Relaxed structures: Ni3Fe

Biaxial strain was applied to Ni3Fe in the (11-20) plane. Positive strain is tensile. Indices refer to the conventional cell of the ordered crystal (R-3m). On the cubic axes of the simpler crystal in which Fe and Ni aren't told apart, (11-20) is of the type {110}. The atoms and the rest of the lattice relaxed, so that the only stress is the imposed one.

Ni3Fe (R-3m), -0.5% biaxial strain in the (11-20) plane, spin-polarized, relaxed in PBEsol (VASP):
{"group": "C2/m", "cell": {"a": 4.24, "b": 2.469, "c": 8.143, "beta": 99.99}, "sites": [["Fe", "2a", 0, 0, 0], ["Ni", "2d", 0, 0.5, 0.5], ["Ni", "4i", 0.2499, 0.5, 0.2497]]}

Ni3Fe (R-3m), +0.5% biaxial strain in the (11-20) plane, spin-polarized, relaxed in PBEsol (VASP):
{"group": "C2/m", "cell": {"a": 4.282, "b": 2.451, "c": 8.225, "beta": 99.99}, "sites": [["Fe", "2a", 0, 0, 0], ["Ni", "2d", 0, 0.5, 0.5], ["Ni", "4i", 0.2499, 0.5, 0.2497]]}

Ni3Fe (R-3m), +1% biaxial strain in the (11-20) plane, spin-polarized, relaxed in PBEsol (VASP):
{"group": "C2/m", "cell": {"a": 4.304, "b": 2.443, "c": 8.266, "beta": 99.99}, "sites": [["Fe", "2a", 0, 0, 0], ["Ni", "2d", 0, 0.5, 0.5], ["Ni", "4i", 0.2498, 0.5, 0.2496]]}

Ni3Fe (R-3m), +1% biaxial strain in the (11-20) plane, other dimensions held, spin-polarized, relaxed in PBEsol (VASP):
{"group": "C2/m", "cell": {"a": 4.304, "b": 2.46, "c": 8.266, "beta": 99.99}, "sites": [["Fe", "2a", 0, 0, 0], ["Ni", "2d", 0, 0.5, 0.5], ["Ni", "4i", 0.2498, 0.5, 0.2496]]}
